Relaxed structures: TaRh5Ga4

Films of TaRh5Ga4 with (110) faces were cut to different thicknesses. Each has the bulk's composition, and bare surfaces. The in-plane lattice was held at the bulk's, and all atoms relaxed.

The (110) surface of TaRh5Ga4 (P4/mmm), 4.1 Å film, relaxed in r2SCAN:
20
Lattice="16.0872 0 0 0 4.1586 0 0 0 15.0695" pbc="T T F"
Ta 0 2.079 6.387
Ga 3.222 2.079 6.372
Ga 12.865 2.079 6.372
Rh 4.743 0 6.539
Rh 11.345 0 6.539
Ga 6.388 2.079 6.507
Ga 9.699 2.079 6.507
Rh 1.538 0 6.569
Rh 8.044 0 6.551
Rh 14.549 0 6.569
Rh 1.538 2.079 8.501
Rh 4.743 2.079 8.531
Rh 8.044 2.079 8.519
Rh 11.345 2.079 8.531
Rh 14.549 2.079 8.501
Ga 6.388 0 8.563
Ga 9.699 0 8.563
Ta 0 0 8.682
Ga 3.222 0 8.697
Ga 12.865 0 8.697

The (110) surface of TaRh5Ga4 (P4/mmm), 6.2 Å film, relaxed in r2SCAN:
30
Lattice="16.0872 0 0 0 4.1586 0 0 0 17.1391" pbc="T T F"
Ga 3.382 2.079 6.301
Ga 12.705 2.079 6.301
Ga 6.491 2.079 6.372
Ga 9.596 2.079 6.372
Rh 1.864 0 6.611
Rh 4.972 0 6.552
Rh 8.044 0 6.571
Rh 11.116 0 6.552
Rh 14.223 0 6.611
Ta 0 2.079 6.699
Ta 0 0 8.57
Ga 3.439 0 8.57
Ga 6.493 0 8.57
Ga 9.594 0 8.57
Ga 12.648 0 8.57
Rh 1.852 2.079 8.57
Rh 4.917 2.079 8.57
Rh 8.044 2.079 8.57
Rh 11.17 2.079 8.57
Rh 14.235 2.079 8.57
Ta 0 2.079 10.44
Rh 1.864 0 10.528
Rh 14.223 0 10.528
Rh 4.972 0 10.588
Rh 8.044 0 10.568
Rh 11.116 0 10.588
Ga 3.382 2.079 10.838
Ga 6.491 2.079 10.767
Ga 9.596 2.079 10.767
Ga 12.705 2.079 10.838

The (110) surface of TaRh5Ga4 (P4/mmm), 8.3 Å film, relaxed in r2SCAN:
40
Lattice="16.0872 0 0 0 4.1586 0 0 0 19.2086" pbc="T T F"
Ga 3.36 2.079 6.279
Ga 6.501 2.079 6.302
Ga 9.586 2.079 6.302
Ga 12.727 2.079 6.279
Rh 4.959 0 6.515
Rh 8.044 0 6.522
Rh 11.128 0 6.515
Rh 1.788 0 6.633
Rh 14.299 0 6.633
Ta 0 2.079 6.768
Ga 3.463 0 8.517
Ga 6.513 0 8.523
Ga 9.574 0 8.523
Ga 12.625 0 8.517
Rh 1.912 2.079 8.586
Rh 4.985 2.079 8.587
Rh 8.044 2.079 8.591
Rh 11.102 2.079 8.587
Rh 14.176 2.079 8.586
Ta 0 0 8.673
Ta 0 2.079 10.536
Rh 1.912 0 10.622
Rh 4.985 0 10.621
Rh 8.044 0 10.618
Rh 11.102 0 10.621
Rh 14.176 0 10.622
Ga 3.463 2.079 10.691
Ga 6.513 2.079 10.685
Ga 9.574 2.079 10.685
Ga 12.625 2.079 10.691
Ta 0 0 12.44
Rh 1.788 2.079 12.575
Rh 14.299 2.079 12.575
Rh 4.959 2.079 12.694
Rh 8.044 2.079 12.687
Rh 11.128 2.079 12.694
Ga 3.36 0 12.929
Ga 6.501 0 12.907
Ga 9.586 0 12.907
Ga 12.727 0 12.929
